Relaxed structures: Rh

Films of Rh with (111) faces were cut to different thicknesses. Each has the bulk's composition, and bare surfaces. The in-plane lattice was held at the bulk's, and all atoms relaxed.

The (111) surface of Rh (Fm-3m), 4.4 Å film, relaxed in PBEsol (Quantum ESPRESSO):
2
Lattice="2.675 0 0 -1.3375 2.3166 0 0 0 15.1819" pbc="T T F"
Rh 1.337 0.772 6.537
Rh 0 1.544 8.645

The (111) surface of Rh (Fm-3m), 6.5 Å film, relaxed in PBEsol (Quantum ESPRESSO):
3
Lattice="2.675 0 0 -1.3375 2.3166 0 0 0 17.3637" pbc="T T F"
Rh 1.337 0.772 6.553
Rh 0 1.544 8.682
Rh 0 0 10.811

The (111) surface of Rh (Fm-3m), 8.7 Å film, relaxed in PBEsol (Quantum ESPRESSO):
4
Lattice="2.675 0 0 -1.3375 2.3166 0 0 0 19.5456" pbc="T T F"
Rh 1.337 0.772 6.551
Rh 0 1.544 8.697
Rh 0 0 10.849
Rh 1.337 0.772 12.995
